Computed properties of Ni3Ag2Bi (P-6m2)

Ni3Ag2Bi was derived from Ni3In2Bi (P-6m2; itself made from NiIn by substitution) by replacing In by Ag.

Structure relaxed by r2SCAN in our DFT code. Relaxed separately: the hybrid HSE06 (our DFT code), PBEsol (our DFT code) and the machine-learned potential SevenNet-0.

Computing times, on virtual CPUs of a shared AMD EPYC server
Method | k-points | One run
r2SCAN (our DFT code) | 8×8×8 | 59 s on 1 CPU
PBEsol (our DFT code) | 8×8×8 | 36 s on 1 CPU
revTPSS (VASP) | 8×8×8 | not given
HSE06 (our DFT code) | 7×7×7 | 43 s on 6 CPUs
HISS (our DFT code) | 7×7×7 | 43 s on 6 CPUs
SevenNet-0 | n/a | under 1 s on 1 CPU
One run is the wall time to compute the 6-atom cell from scratch, at fixed geometry with those k-points, plus any analysis of its bands, orbitals and charges, which differs between methods.

The properties listed below are for a state with no moment on Ni. HSE06 tends to make a metal's bands too wide and its moments too large, so a GGA is often nearer to measurement. The density of states is a broadened average over interpolated bands, and can be 20% or more from the value at the Fermi level itself.

The crystal is hexagonal, P-6m2 (No. 187), with a = 5.149 Å, c = 4.389 Å. Its sites are Ni 3j (0.1702, 0.3404, 0); Ag 1d (1/3, 2/3, 1/2), 1e (2/3, 1/3, 0); Bi 1b (0, 0, 1/2).

Property | r2SCAN | HSE06 | PBEsol | SevenNet-0
Formation energy (eV/atom) | 0.277 | 0.275 | 0.229 | 0.222
Volume per atom (Å³) | 16.79 | 16.83 | 16.47 | 17.28
Bulk modulus (GPa) | n/a | 107 | 121 | 96
Density of states at E_F (states/eV per atom) | 0.81 | 0.48 | 0.83 | n/a
Shear modulus (GPa) | n/a | n/a | 39 | 25
Debye temperature from elasticity (K) | n/a | n/a | 258 | 210
Highest phonon at Γ (cm⁻¹) | 246 | 235 | 256 | 219

It has no band gap in r2SCAN, and the states at the Fermi level are mainly Ni d. It has none in HSE06 or HISS either.

At 0 K, r2SCAN finds no imaginary vibration at the zone centre, though PBEsol finds a vibration that is very soft or unstable. In r2SCAN it is unstable against its elements.